Monoclinic MnFe3B4 from first principles

The starting structure is that of FeB (Pnma), with 1/4 of the Fe replaced by Mn in one ordered arrangement.

Method
Structure relaxed by PBEsol in the program GPAW. Also run on that structure: r2SCAN (VASP) and all-electron LDA (FLEUR). Relaxed separately: the machine-learned potential PET-OMat-S.

Computing times, on virtual CPUs of a shared server
Method | k-points | One run
PBEsol (GPAW) | 9×12×7 | 5.1 min on 8 CPUs
LDA (FLEUR) | 9×12×7 | not given
r2SCAN (VASP) | 9×12×7 | not given
PET-OMat-S | n/a | under 1 s on 1 CPU
One run is the wall time to compute the 8-atom cell from scratch, at fixed geometry with those k-points, plus any analysis of its bands, orbitals and charges, which differs between methods.

The density of states is a broadened average over interpolated bands, and can be 20% or more from the value at the Fermi level itself. The formation energy's elemental references include antiferromagnetic fcc Mn. The spins were started parallel, and another order may lie lower. The k-mesh alone can make changes of about 3% in the density of states, so its trend here is hardly resolved.

Structure
The crystal is monoclinic (Pm). Its primitive cell in fractional coordinates:
a, b, c = 4.004, 2.952, 5.348 Å; α, β, γ = 90°, 89.95°, 90°
B 0.8821 0.5 0.0324
B 0.12 0 0.9632
B 0.3812 0 0.4677
B 0.618 0.5 0.5368
Mn 0.8783 0 0.3206
Fe 0.3799 0.5 0.1812
Fe 0.621 0 0.8234
Fe 0.1196 0.5 0.6746

Properties
Formation energy (eV/atom): PBEsol gives −0.461, PET-OMat-S gives −0.404
Spin moment per atom (μB): PBEsol gives 0.67, r2SCAN gives 0.94, LDA gives 0.64
Volume per atom (Å³): PBEsol gives 7.90, PET-OMat-S gives 8.08
Bulk modulus (GPa): PET-OMat-S gives 238
Density of states at E_F (states/eV per atom): PBEsol gives 0.61, r2SCAN gives 0.54, LDA gives 0.70

It has no band gap in PBEsol, and the states at the Fermi level are mainly Fe d.

Stability
At 0 K, PET-OMat-S finds no imaginary vibration in a supercell of 64 atoms.